Relaxed structures: GeBiSbSe4

In GeBiSbSe4, every Sb atom was replaced by Ga or In. Each began in the structure of GeBiSbSe4, and the atoms and the lattice relaxed within its symmetry.

GeBiGaSe4 (I-4m2), held on the lattice of GeBiSbSe4, relaxed in PBE:
{"group": "I-4m2", "cell": {"a": 5.807, "c": 11.383}, "sites": [["Bi", "2d", 0, 0.5, 0.75], ["Ga", "2b", 0, 0, 0.5], ["Ge", "2a", 0, 0, 0], ["Se", "4e", 0, 0, 0.2752], ["Se", "4f", 0, 0.5, 0.005]]}
